Relaxed structures: VTaSe4

In VTaSe4, the spins of the V atoms were started parallel, alternating in sign from one plane of V to the next, or absent. The atoms, the lattice and the sizes of the moments relaxed in each state.

VTaSe4 (P-6m2), spins ferromagnetic, relaxed in PBE+D3(BJ) (VASP):
{"group": "P-6m2", "cell": {"a": 3.367, "c": 12.457}, "sites": [["Se", "2g", 0, 0, 0.3633], ["Se", "2h", "1/3", "2/3", 0.1262], ["Ta", "1d", "1/3", "2/3", 0.5], ["V", "1a", 0, 0, 0]]}

VTaSe4 (P-6m2), spins alternating (0001) planes, relaxed in PBE+D3(BJ) (VASP):
{"group": "P-6m2", "cell": {"a": 3.369, "c": 12.443}, "sites": [["Se", "2g", 0, 0, 0.3632], ["Se", "2i", "2/3", "1/3", 0.1264], ["Ta", "1f", "2/3", "1/3", 0.5], ["V", "1a", 0, 0, 0]]}

VTaSe4 (started in P-6m2), spins alternating (10-10) planes, relaxed in PBE+D3(BJ) (VASP):
{"group": "Amm2", "cell": {"a": 12.423, "b": 3.359, "c": 5.83}, "sites": [["Se", "4c", 0.1259, 0, 0.3336], ["Se", "4c", 0.3628, 0, 0.0003], ["Ta", "2b", 0.5, 0, 0.3332], ["V", "2a", 0, 0, 0.9991]]}

VTaSe4 (P-6m2), no spin, relaxed in PBE+D3(BJ) (VASP):
{"group": "P-6m2", "cell": {"a": 3.361, "c": 12.417}, "sites": [["Se", "2g", 0, 0, 0.3627], ["Se", "2h", "1/3", "2/3", 0.1257], ["Ta", "1d", "1/3", "2/3", 0.5], ["V", "1a", 0, 0, 0]]}
